Relaxed structures: Cd3SSe2

The amount of N in Cd3SSe2 was varied, by putting it in place of one Se atom (site 2 of 2) in cells of 36 and 12 atoms. In each cell the atoms and the lattice relaxed.

Cd3SSe2 (P31m), relaxed in GAM (VASP):
{"group": "P31m", "cell": {"a": 7.615, "c": 7.187}, "sites": [["Cd", "1a", 0, 0, 0.0039], ["Cd", "2b", "1/3", "2/3", 0.9867], ["Cd", "3c", 0, 0.3445, 0.5071], ["S", "2b", "1/3", "2/3", 0.6228], ["Se", "1a", 0, 0, 0.6234], ["Se", "3c", 0, 0.3373, 0.1257]]}

N substituting for Se (site 2 of 2) in Cd3SSe2 (P31m), 8.33% N, relaxed in r2SCAN (VASP):
{"group": "R3m", "cell": {"a": 12.694, "c": 20.816}, "sites": [["Cd", "3a", 0, 0, 0.0004], ["Cd", "3a", 0, 0, 0.331], ["Cd", "3a", 0, 0, 0.6876], ["Cd", "9b", 0.0953, 0.1906, 0.8238], ["Cd", "9b", 0.1017, 0.5509, 0.8307], ["Cd", "9b", 0.104, 0.552, 0.165], ["Cd", "18c", 0.0033, 0.3355, 0.6711], ["N", "3a", 0, 0, 0.7923], ["S", "18c", 0.0018, 0.3286, 0.7932], ["Se", "3a", 0, 0, 0.1266], ["Se", "3a", 0, 0, 0.4581], ["Se", "9b", 0.107, 0.5535, 0.958], ["Se", "9b", 0.1082, 0.2164, 0.6267], ["Se", "9b", 0.1108, 0.5554, 0.6204]]}

N substituting for Se (site 2 of 2) in Cd3SSe2 (P31m), 8.33% N, relaxed in PBEsol (VASP):
{"group": "R3m", "cell": {"a": 12.582, "c": 20.655}, "sites": [["Cd", "3a", 0, 0, 0.0005], ["Cd", "3a", 0, 0, 0.3309], ["Cd", "3a", 0, 0, 0.6876], ["Cd", "9b", 0.0954, 0.1909, 0.8239], ["Cd", "9b", 0.1015, 0.5508, 0.8306], ["Cd", "9b", 0.1037, 0.5519, 0.1647], ["Cd", "18c", 0.0036, 0.3354, 0.6713], ["N", "3a", 0, 0, 0.7924], ["S", "18c", 0.0022, 0.3286, 0.7932], ["Se", "3a", 0, 0, 0.1267], ["Se", "3a", 0, 0, 0.458], ["Se", "9b", 0.1067, 0.5534, 0.9579], ["Se", "9b", 0.108, 0.2159, 0.6263], ["Se", "9b", 0.1107, 0.5553, 0.6203]]}

N substituting for Se (site 2 of 2) in Cd3SSe2 (P31m), 8.33% N, relaxed in GAM (VASP):
{"group": "R3m", "cell": {"a": 13.032, "c": 21.418}, "sites": [["Cd", "3a", 0, 0, 0.0006], ["Cd", "3a", 0, 0, 0.3311], ["Cd", "3a", 0, 0, 0.6874], ["Cd", "9b", 0.0956, 0.1913, 0.8241], ["Cd", "9b", 0.1012, 0.5506, 0.8302], ["Cd", "9b", 0.1036, 0.5518, 0.1647], ["Cd", "18c", 0.0021, 0.3346, 0.6715], ["N", "3a", 0, 0, 0.7921], ["S", "18c", 0.0006, 0.3286, 0.7927], ["Se", "3a", 0, 0, 0.1265], ["Se", "3a", 0, 0, 0.4581], ["Se", "9b", 0.1075, 0.5537, 0.9575], ["Se", "9b", 0.109, 0.2179, 0.6268], ["Se", "9b", 0.1107, 0.5554, 0.6213]]}

N substituting for Se (site 2 of 2) in Cd3SSe2 (P31m), 25% N, relaxed in r2SCAN (VASP):
{"group": "P31m", "cell": {"a": 7.121, "c": 6.884}, "sites": [["Cd", "1a", 0, 0, 0.0657], ["Cd", "2b", "1/3", "2/3", 0.0141], ["Cd", "3c", 0, 0.2927, 0.4735], ["N", "1a", 0, 0, 0.3781], ["S", "2b", "1/3", "2/3", 0.3808], ["Se", "3c", 0, 0.3205, 0.8669]]}

N substituting for Se (site 2 of 2) in Cd3SSe2 (P31m), 25% N, relaxed in PBEsol (VASP):
{"group": "P31m", "cell": {"a": 7.048, "c": 6.845}, "sites": [["Cd", "1a", 0, 0, 0.0669], ["Cd", "2b", "1/3", "2/3", 0.0152], ["Cd", "3c", 0, 0.2934, 0.4735], ["N", "1a", 0, 0, 0.3785], ["S", "2b", "1/3", "2/3", 0.3808], ["Se", "3c", 0, 0.3199, 0.8658]]}

N substituting for Se (site 2 of 2) in Cd3SSe2 (P31m), 25% N, relaxed in GAM (VASP):
{"group": "P31m", "cell": {"a": 7.319, "c": 7.088}, "sites": [["Cd", "1a", 0, 0, 0.0662], ["Cd", "2b", "1/3", "2/3", 0.0156], ["Cd", "3c", 0, 0.2934, 0.4728], ["N", "1a", 0, 0, 0.378], ["S", "2b", "1/3", "2/3", 0.3783], ["Se", "3c", 0, 0.3215, 0.8683]]}
